Trigonal NiPd from first principles

This crystal was derived from Ni (Fm-3m) by relaxing it anew from the hcp structure, then making a 2 + 2 superlattice of Ni and Pd (0001) planes.

Structure relaxed by PBE in the program VASP. Relaxed separately: the machine-learned potential PET-OMat-S.

Computing times, on virtual CPUs of a shared server
Method | k-points | One run
PBE (VASP) | 15×15×4 | 3.4 min on 1 CPU
PET-OMat-S | n/a | under 1 s on 1 CPU
One run is the wall time to compute the 4-atom cell from scratch, at fixed geometry with those k-points, plus any analysis of its bands, orbitals and charges, which differs between methods.

The density of states is a broadened average over interpolated bands, and can be 20% or more from the value at the Fermi level itself. In a related crystal, the spin moment per atom still moved on a denser k-mesh. Bulk NiPd (2 + 2 superlattice) was computed with parallel spins. At its relaxed geometry under PBE, one antiparallel start ends about 85 meV per magnetic atom higher, and no other order was tried.

The crystal is trigonal (P-3m1). Its primitive cell in extended XYZ format, in Å:
4
Lattice="2.6933 0 0 -1.3467 2.3325 0 0 0 8.522" pbc="T T T"
Pd 0 1.555 0.936
Pd 1.347 0.777 3.325
Ni 0 1.555 5.456
Ni 1.347 0.777 7.327

Formation energy (eV/atom): PBE gives 0.081, PET-OMat-S gives 0.079
Spin moment per atom (μB): PBE gives 0.51
Volume per atom (Å³): PBE gives 13.38, PET-OMat-S gives 13.28
Bulk modulus (GPa): PET-OMat-S gives 176
Density of states within 0.4 eV of E_F (states/eV per atom): PBE gives 1.63

It has no band gap in PBE, and the states at the Fermi level are mainly Ni d and Pd d.

A sample of this composition has been made, with a cell that fits Fm-3m (quoted by Loria et al., 2018).

At 0 K, PET-OMat-S finds no imaginary vibration in a supercell of 64 atoms. In PBE it is unstable against its elements.